Relaxed structures: In4Ga4S3Se5

In In4Ga4S3Se5, a fraction x of the Ga atoms was replaced by Al. Every composition used one cell of 16 atoms with 4 of these sites, and the atoms and the lattice relaxed.

In4Ga4S3Se5 (Pm), relaxed in r2SCAN+rVV10 (VASP):
{"group": "Pm", "cell": {"a": 6.627, "b": 3.823, "c": 16.391, "beta": 90.27}, "sites": [["Ga", "1a", 0.662, 0, 0.8374], ["Ga", "1b", 0.152, 0.5, 0.6767], ["Ga", "1b", 0.1541, 0.5, 0.8272], ["Ga", "1b", 0.845, 0.5, 0.1597], ["In", "1a", 0.3354, 0, 0.1619], ["In", "1a", 0.3432, 0, 0.3306], ["In", "1a", 0.6652, 0, 0.6798], ["In", "1b", 0.844, 0.5, 0.3208], ["S", "1a", 0.6828, 0, 0.3962], ["S", "1a", 0.6882, 0, 0.0991], ["S", "1b", 0.155, 0.5, 0.0914], ["Se", "1a", 0.3115, 0, 0.6072], ["Se", "1a", 0.3211, 0, 0.8979], ["Se", "1b", 0.1712, 0.5, 0.4121], ["Se", "1b", 0.8308, 0.5, 0.9046], ["Se", "1b", 0.8384, 0.5, 0.5973]]}

In4Ga4S3Se5 (Pm), relaxed in LDA (SIESTA):
{"group": "Pm", "cell": {"a": 6.591, "b": 3.8, "c": 15.959, "beta": 90.3}, "sites": [["Ga", "1a", 0.6631, 0, 0.8383], ["Ga", "1b", 0.1523, 0.5, 0.675], ["Ga", "1b", 0.156, 0.5, 0.828], ["Ga", "1b", 0.8429, 0.5, 0.159], ["In", "1a", 0.3358, 0, 0.1611], ["In", "1a", 0.3441, 0, 0.332], ["In", "1a", 0.6652, 0, 0.6782], ["In", "1b", 0.8413, 0.5, 0.3225], ["S", "1a", 0.6824, 0, 0.4017], ["S", "1a", 0.687, 0, 0.0945], ["S", "1b", 0.1545, 0.5, 0.088], ["Se", "1a", 0.3125, 0, 0.6022], ["Se", "1a", 0.3224, 0, 0.9024], ["Se", "1b", 0.1701, 0.5, 0.4161], ["Se", "1b", 0.8326, 0.5, 0.9087], ["Se", "1b", 0.8378, 0.5, 0.5924]]}

In4AlGa3S3Se5 (Pm), relaxed in LDA (SIESTA):
{"group": "Pm", "cell": {"a": 6.578, "b": 3.795, "c": 16.022, "beta": 90.23}, "sites": [["Al", "1b", 0.152, 0.5, 0.67], ["Ga", "1a", 0.6611, 0, 0.8418], ["Ga", "1b", 0.1568, 0.5, 0.826], ["Ga", "1b", 0.8429, 0.5, 0.1589], ["In", "1a", 0.3356, 0, 0.161], ["In", "1a", 0.3434, 0, 0.3312], ["In", "1a", 0.6689, 0, 0.682], ["In", "1b", 0.8405, 0.5, 0.3217], ["S", "1a", 0.6817, 0, 0.401], ["S", "1a", 0.6872, 0, 0.0947], ["S", "1b", 0.1547, 0.5, 0.0881], ["Se", "1a", 0.3168, 0, 0.6026], ["Se", "1a", 0.3197, 0, 0.9032], ["Se", "1b", 0.1689, 0.5, 0.4153], ["Se", "1b", 0.8342, 0.5, 0.9095], ["Se", "1b", 0.8355, 0.5, 0.5929]]}

In4Al2Ga2S3Se5 (Pm), relaxed in r2SCAN+rVV10 (VASP):
{"group": "Pm", "cell": {"a": 6.617, "b": 3.814, "c": 16.493, "beta": 90.22}, "sites": [["Al", "1b", 0.1492, 0.5, 0.6702], ["Al", "1b", 0.8476, 0.5, 0.1526], ["Ga", "1a", 0.6561, 0, 0.8402], ["Ga", "1b", 0.1532, 0.5, 0.8233], ["In", "1a", 0.3346, 0, 0.1679], ["In", "1a", 0.3491, 0, 0.336], ["In", "1a", 0.6661, 0, 0.6835], ["In", "1b", 0.8447, 0.5, 0.3164], ["S", "1a", 0.6883, 0, 0.1005], ["S", "1a", 0.6907, 0, 0.3966], ["S", "1b", 0.1603, 0.5, 0.0934], ["Se", "1a", 0.3138, 0, 0.6071], ["Se", "1a", 0.3153, 0, 0.8978], ["Se", "1b", 0.1675, 0.5, 0.4125], ["Se", "1b", 0.8305, 0.5, 0.9041], ["Se", "1b", 0.833, 0.5, 0.5977]]}

In4Al2Ga2S3Se5 (Pm), relaxed in LDA (SIESTA):
{"group": "Pm", "cell": {"a": 6.57, "b": 3.791, "c": 16.06, "beta": 90.36}, "sites": [["Al", "1b", 0.1512, 0.5, 0.67], ["Al", "1b", 0.843, 0.5, 0.1518], ["Ga", "1a", 0.6612, 0, 0.8416], ["Ga", "1b", 0.1575, 0.5, 0.8256], ["In", "1a", 0.3322, 0, 0.1658], ["In", "1a", 0.3471, 0, 0.336], ["In", "1a", 0.6686, 0, 0.6822], ["In", "1b", 0.8397, 0.5, 0.3179], ["S", "1a", 0.6837, 0, 0.095], ["S", "1a", 0.6879, 0, 0.4014], ["S", "1b", 0.1571, 0.5, 0.0887], ["Se", "1a", 0.316, 0, 0.6029], ["Se", "1a", 0.3202, 0, 0.903], ["Se", "1b", 0.165, 0.5, 0.4158], ["Se", "1b", 0.8342, 0.5, 0.5931], ["Se", "1b", 0.8354, 0.5, 0.9093]]}

In4Al3GaS3Se5 (Pm), relaxed in LDA (SIESTA):
{"group": "Pm", "cell": {"a": 6.566, "b": 3.788, "c": 16.113, "beta": 90.33}, "sites": [["Al", "1a", 0.6603, 0, 0.8462], ["Al", "1b", 0.1503, 0.5, 0.6668], ["Al", "1b", 0.843, 0.5, 0.1523], ["Ga", "1b", 0.1583, 0.5, 0.8225], ["In", "1a", 0.3315, 0, 0.1666], ["In", "1a", 0.3464, 0, 0.3362], ["In", "1a", 0.672, 0, 0.6841], ["In", "1b", 0.8396, 0.5, 0.3178], ["S", "1a", 0.6831, 0, 0.0956], ["S", "1a", 0.6876, 0, 0.401], ["S", "1b", 0.1571, 0.5, 0.0892], ["Se", "1a", 0.3183, 0, 0.9019], ["Se", "1a", 0.3195, 0, 0.6027], ["Se", "1b", 0.1642, 0.5, 0.4157], ["Se", "1b", 0.832, 0.5, 0.5923], ["Se", "1b", 0.8367, 0.5, 0.9091]]}

In4Al4S3Se5 (Pm), relaxed in r2SCAN+rVV10 (VASP):
{"group": "Pm", "cell": {"a": 6.612, "b": 3.81, "c": 16.575, "beta": 90.27}, "sites": [["Al", "1a", 0.6615, 0, 0.8417], ["Al", "1b", 0.1527, 0.5, 0.6695], ["Al", "1b", 0.1584, 0.5, 0.8268], ["Al", "1b", 0.8436, 0.5, 0.153], ["In", "1a", 0.3308, 0, 0.1686], ["In", "1a", 0.3448, 0, 0.3359], ["In", "1a", 0.6685, 0, 0.6825], ["In", "1b", 0.8406, 0.5, 0.3159], ["S", "1a", 0.6842, 0, 0.1007], ["S", "1a", 0.687, 0, 0.3956], ["S", "1b", 0.1563, 0.5, 0.0938], ["Se", "1a", 0.317, 0, 0.6053], ["Se", "1a", 0.3219, 0, 0.8982], ["Se", "1b", 0.163, 0.5, 0.4118], ["Se", "1b", 0.8341, 0.5, 0.9039], ["Se", "1b", 0.8356, 0.5, 0.5968]]}

In4Al4S3Se5 (Pm), relaxed in LDA (SIESTA):
{"group": "Pm", "cell": {"a": 6.556, "b": 3.783, "c": 16.182, "beta": 90.36}, "sites": [["Al", "1a", 0.6619, 0, 0.8425], ["Al", "1b", 0.1514, 0.5, 0.6684], ["Al", "1b", 0.1576, 0.5, 0.8279], ["Al", "1b", 0.843, 0.5, 0.1531], ["In", "1a", 0.3319, 0, 0.1673], ["In", "1a", 0.3465, 0, 0.3362], ["In", "1a", 0.6686, 0, 0.6808], ["In", "1b", 0.8399, 0.5, 0.3178], ["S", "1a", 0.6834, 0, 0.0961], ["S", "1a", 0.688, 0, 0.4006], ["S", "1b", 0.1571, 0.5, 0.0899], ["Se", "1a", 0.3168, 0, 0.6009], ["Se", "1a", 0.3216, 0, 0.9026], ["Se", "1b", 0.1643, 0.5, 0.4155], ["Se", "1b", 0.8335, 0.5, 0.5917], ["Se", "1b", 0.8345, 0.5, 0.9087]]}
